Crystal record: RbNiF4 (Pmmn)

The starting structure is that of RbFeF4 (P21212), with Fe replaced by Ni.

Method
VASP relaxed the atoms and the lattice in PBE+U, with PBE PAW potentials (F, Ni_pv, Rb_sv), a 520 eV cutoff, Gaussian smearing of 0.05 eV, U = 6.2 eV on Ni d and 3×3×4 k-points along the computed cell's own vectors. r2SCAN was run once at that geometry, with no U, from the same starting spins. The spins are collinear and spin–orbit coupling is left out, so no moment has an orbital part. An atom's moment is the part within a sphere round it, so the atoms' moments needn't add up to the cell's. In a test, such moments on V to Ni lay typically 0.2 to 0.4 μB from measured ordered moments. In a test, a search of spin orders like the one below ended with antiparallel spins for three in four known antiferromagnets, and with parallel ones for seven in eight ferromagnets.

Computing times, on virtual CPUs of a shared server
Method | k-points | Work | Runs | Total CPU time
PBE+U (VASP) | 3×3×4 | 1 cell of 24 atoms, relaxed | 17 | 55 h
r2SCAN (VASP) | 3×3×4 | 1 cell of 24 atoms, fixed geometry | 1 | 17 h
A total includes any relaxation, mostly from another method's geometry, and further runs for band edges, spin states, other properties or references, whose cells and meshes can differ.

The relaxed crystal lies within 0.1 Å of the higher symmetry P4/nmm. In a test of crystals so near a higher symmetry, about one in twenty had stopped over 1 meV per atom short of its minimum. The PBE+U formation energy is against the pure elements, each relaxed by the same method but with no U on Ni. It includes the fitted corrections of Wang et al. (2021) that the Materials Project uses: −0.462 eV for each F and −2.541 eV for each Ni. In a test on known compounds, such values lay typically 0.05 eV per atom from measured enthalpies, and over 0.18 in one case of ten. It doesn't show whether the crystal is stable against other compounds.

Results
Net spin moment of the 24-atom cell: PBE+U gives 0.00 μB, r2SCAN gives 0.00 μB
Formation energy: PBE+U gives −2.350 eV/atom
Volume: PBE+U gives 15.25 Å³ per atom

In PBE+U the state given has antiparallel spins that cancel, and a gap at the computed k-points. Its spins started with sizes of 3 μB on Ni. The crystal was first relaxed from a start with parallel spins, and two other patterns of signs were then tried at that geometry. The lower lay 81 meV per atom of Ni below the first state, so it was relaxed in its turn and is the one given. The first had parallel spins, with a net moment of 12.00 μB for this cell. An order that wasn't tried may lie lower. The same was done from low starting moments on Ni, which ended 3 meV per atom higher, with up to 1.2 μB on Ni. The relaxation kept the symmetry of the atoms and their starting spins. Any distortions of under 0.02 Å were then averaged out. The crystal started in the space group P21212 and ended in Pmmn. That change may belong to this one state at 0 K, and need not be seen in a sample.

Structure
The crystal is orthorhombic (Pmmn). Its 24-atom cell in POSCAR format:
RbNiF4
1.0
7.6562 0 0
0 7.6583 0
0 0 6.2437
F Ni Rb
16 4 4
Direct
0.5 0.2578 0.0677
0.7503 0 0.0663
0 0.2422 0.9323
0.7095 0.7889 0.713
0.2497 0 0.0663
0.7905 0.7111 0.287
0.2905 0.2111 0.713
0.7497 0.5 0.9337
0.2905 0.7889 0.713
0 0.7578 0.9323
0.2095 0.2889 0.287
0.5 0.7422 0.0677
0.2095 0.7111 0.287
0.2503 0.5 0.9337
0.7095 0.2111 0.713
0.7905 0.2889 0.287
0.75 0.75 0
0.25 0.25 0
0.75 0.25 0
0.25 0.75 0
0.5 0 0.4404
0 0 0.5019
0.5 0.5 0.4981
0 0.5 0.5596

Spin moments in μB, in the same order of atoms:
PBE+U: 0.00 0.00 0.00 0.14 0.00 0.14 0.14 0.00 −0.14 0.00 0.14 0.00 −0.14 0.00 −0.14 −0.14 2.30 2.30 −2.30 −2.30 0.00 0.00 0.00 0.00
r2SCAN: 0.04 −0.04 0.04 0.18 −0.04 0.18 0.18 −0.04 −0.17 0.04 0.18 0.04 −0.17 −0.04 −0.17 −0.17 2.13 2.13 −2.13 −2.13 0.00 0.00 0.00 0.00